Relaxed structures: Pt2GeSi

In Pt2GeSi, every Ge atom was replaced by V, Pd or Hf. Each began in the structure of Pt2GeSi, and the atoms and the lattice relaxed within its symmetry.

Pt2PdSi (P21/m), held on the lattice of Pt2GeSi, relaxed in PBEsol (VASP):
{"group": "P2_1/m", "cell": {"a": 5.656, "b": 3.645, "c": 6.037, "beta": 90.31}, "sites": [["Pd", "2e", 0.1776, 0.75, 0.5704], ["Pt", "2e", 0.0156, 0.75, 0.1676], ["Pt", "2e", 0.479, 0.25, 0.7427], ["Si", "2e", 0.2998, 0.25, 0.1096]]}
